Computed properties of TaNb3Sb4 (C2)

This crystal was derived from TaNb3P4 (C2; itself made from NbP by substitution) by replacing P by Sb.

How was it computed?
Quantum ESPRESSO relaxed the cell in PBEsol, with PseudoDojo 0.4.1 norm-conserving PBEsol pseudopotentials, cutoffs of 80 Ry for the orbitals and 320 Ry for the density, and Gaussian smearing of 0.02 eV. A copy was also relaxed with the machine-learned potential MACE-MPA-0.

Computing times, on virtual CPUs of a shared server
Method | k-points | One run
PBEsol (Quantum ESPRESSO) | 5×5×5 | 4.5 min on 8 CPUs
MACE-MPA-0 | n/a | under 1 s on 1 CPU
One run is the wall time to compute the 8-atom cell from scratch, at fixed geometry with those k-points, plus any analysis of its bands, orbitals and charges, which differs between methods.

Where are the atoms?
The crystal is monoclinic (C2). Its primitive cell in fractional coordinates:
a, b, c = 6.578, 6.578, 5.24 Å; α, β, γ = 89.9°, 89.9°, 133.05°
Sb 0.9193 0.0807 0
Sb 0.918 0.5795 0.2505
Sb 0.4193 0.5807 0.5
Sb 0.4205 0.082 0.7495
Nb 0.4965 0.0006 0.2492
Nb 0.9987 0.0013 0.5
Nb 0.9994 0.5035 0.7508
Ta 0.4978 0.5022 0

Ta has 6 Sb at 2.78 to 2.79 Å; Nb has 6 Sb at 2.77 to 2.79 Å.

What does the calculation predict?
Property | PBEsol | MACE-MPA-0
Formation energy (eV/atom) | −0.167 | −0.075
Volume per atom (Å³) | 20.71 | 21.53
Bulk modulus (GPa) | n/a | 148

It has no band gap in PBEsol.

What is known of its stability?
At 0 K, MACE-MPA-0 finds no imaginary vibration in a supercell of 64 atoms.